Relaxed structures: MnFe2Ni5

The amount of Al in MnFe2Ni5 was varied, by putting it in place of one Fe atom (site 1 of 2) in cells of 32 and 16 atoms. In each cell the atoms and the lattice relaxed.

Al substituting for Fe (site 1 of 2) in MnFe2Ni5 (Cmmm), 12.5% Al, spin-polarized, relaxed in PBEsol (VASP):
{"group": "Fmmm", "cell": {"a": 9.941, "b": 10.017, "c": 13.937}, "sites": [["Al", "4a", 0, 0, 0], ["Fe", "4b", 0, 0, 0.5], ["Fe", "8c", 0, 0.25, 0.25], ["Fe", "8d", 0.25, 0, 0.25], ["Fe", "8e", 0.25, 0.25, 0], ["Mn", "8f", 0.25, 0.25, 0.25], ["Mn", "8h", 0, 0.2468, 0.5], ["Ni", "8g", 0.2467, 0, 0.5], ["Ni", "8i", 0, 0, 0.2491], ["Ni", "32p", 0.1249, 0.1233, 0.3743], ["Ni", "32p", 0.1256, 0.1247, 0.1255]]}

Al substituting for Fe (site 1 of 2) in MnFe2Ni5 (Cmmm), 25% Al, spin-polarized, relaxed in PBEsol (VASP):
{"group": "Immm", "cell": {"a": 4.976, "b": 6.963, "c": 10.045}, "sites": [["Al", "2a", 0, 0, 0], ["Fe", "2c", 0, 0, 0.5], ["Fe", "4j", 0, 0.5, 0.2507], ["Mn", "4i", 0, 0, 0.2537], ["Ni", "2b", 0, 0.5, 0.5], ["Ni", "2d", 0, 0.5, 0], ["Ni", "16o", 0.2494, 0.2484, 0.3757]]}
